Relaxed structures: RuCo4Al5

In RuCo4Al5, every Co atom was replaced by Ni, Cu or Rh. Each began in the structure of RuCo4Al5, and the atoms and the lattice relaxed within its symmetry.

RuCo4Al5 (P4/mmm), relaxed in SOGGA (VASP):
{"group": "P4/mmm", "cell": {"a": 2.856, "c": 14.255}, "sites": [["Al", "1d", 0.5, 0.5, 0.5], ["Al", "2h", 0.5, 0.5, 0.1067], ["Al", "2h", 0.5, 0.5, 0.3034], ["Co", "2g", 0, 0, 0.2068], ["Co", "2g", 0, 0, 0.4022], ["Ru", "1a", 0, 0, 0]]}

RuNi4Al5 (P4/mmm), relaxed in SOGGA (VASP):
{"group": "P4/mmm", "cell": {"a": 2.91, "c": 14.188}, "sites": [["Al", "1d", 0.5, 0.5, 0.5], ["Al", "2h", 0.5, 0.5, 0.1031], ["Al", "2h", 0.5, 0.5, 0.3026], ["Ni", "2g", 0, 0, 0.2044], ["Ni", "2g", 0, 0, 0.4002], ["Ru", "1a", 0, 0, 0]]}

RuCu4Al5 (P4/mmm), unstable to distortion according to a learned potential, relaxed in SOGGA (VASP):
{"group": "P4/mmm", "cell": {"a": 3.019, "c": 14.181}, "sites": [["Al", "1d", 0.5, 0.5, 0.5], ["Al", "2h", 0.5, 0.5, 0.0969], ["Al", "2h", 0.5, 0.5, 0.2996], ["Cu", "2g", 0, 0, 0.2011], ["Cu", "2g", 0, 0, 0.4019], ["Ru", "1a", 0, 0, 0]]}

RuCu4Al5 (P4/mmm), unstable to distortion according to a learned potential, relaxed in r2SCAN+rVV10 (our DFT code):
{"group": "P4/mmm", "cell": {"a": 3.018, "c": 14.21}, "sites": [["Al", "1d", 0.5, 0.5, 0.5], ["Al", "2h", 0.5, 0.5, 0.0969], ["Al", "2h", 0.5, 0.5, 0.2998], ["Cu", "2g", 0, 0, 0.2015], ["Cu", "2g", 0, 0, 0.4021], ["Ru", "1a", 0, 0, 0]]}

RuRh4Al5 (P4/mmm), relaxed in SOGGA (VASP):
{"group": "P4/mmm", "cell": {"a": 2.968, "c": 14.814}, "sites": [["Al", "1d", 0.5, 0.5, 0.5], ["Al", "2h", 0.5, 0.5, 0.0963], ["Al", "2h", 0.5, 0.5, 0.2983], ["Rh", "2g", 0, 0, 0.2012], ["Rh", "2g", 0, 0, 0.4003], ["Ru", "1a", 0, 0, 0]]}

RuRh4Al5 (P4/mmm), relaxed in r2SCAN+rVV10 (our DFT code):
{"group": "P4/mmm", "cell": {"a": 2.975, "c": 14.835}, "sites": [["Al", "1d", 0.5, 0.5, 0.5], ["Al", "2h", 0.5, 0.5, 0.0957], ["Al", "2h", 0.5, 0.5, 0.2981], ["Rh", "2g", 0, 0, 0.2011], ["Rh", "2g", 0, 0, 0.4003], ["Ru", "1a", 0, 0, 0]]}

RuRh4Al5 (P4/mmm), held on the lattice of RuCo4Al5, relaxed in r2SCAN (our DFT code):
{"group": "P4/mmm", "cell": {"a": 2.863, "c": 14.281}, "sites": [["Al", "1d", 0.5, 0.5, 0.5], ["Al", "2h", 0.5, 0.5, 0.0966], ["Al", "2h", 0.5, 0.5, 0.2984], ["Rh", "2g", 0, 0, 0.2009], ["Rh", "2g", 0, 0, 0.4002], ["Ru", "1a", 0, 0, 0]]}

RuRh4Al5 (P4/mmm), held on the lattice of RuCo4Al5, relaxed in PBEsol (our DFT code):
{"group": "P4/mmm", "cell": {"a": 2.86, "c": 14.27}, "sites": [["Al", "1d", 0.5, 0.5, 0.5], ["Al", "2h", 0.5, 0.5, 0.0969], ["Al", "2h", 0.5, 0.5, 0.2986], ["Rh", "2g", 0, 0, 0.201], ["Rh", "2g", 0, 0, 0.4003], ["Ru", "1a", 0, 0, 0]]}

RuRh4Al5 (P4/mmm), held on the lattice of RuCo4Al5, relaxed in SOGGA (VASP):
{"group": "P4/mmm", "cell": {"a": 2.856, "c": 14.254}, "sites": [["Al", "1d", 0.5, 0.5, 0.5], ["Al", "2h", 0.5, 0.5, 0.097], ["Al", "2h", 0.5, 0.5, 0.2986], ["Rh", "2g", 0, 0, 0.2009], ["Rh", "2g", 0, 0, 0.4002], ["Ru", "1a", 0, 0, 0]]}

RuRh4Al5 (P4/mmm), held on the lattice of RuCo4Al5, relaxed in r2SCAN+rVV10 (our DFT code):
{"group": "P4/mmm", "cell": {"a": 2.857, "c": 14.256}, "sites": [["Al", "1d", 0.5, 0.5, 0.5], ["Al", "2h", 0.5, 0.5, 0.0966], ["Al", "2h", 0.5, 0.5, 0.2985], ["Rh", "2g", 0, 0, 0.2009], ["Rh", "2g", 0, 0, 0.4002], ["Ru", "1a", 0, 0, 0]]}
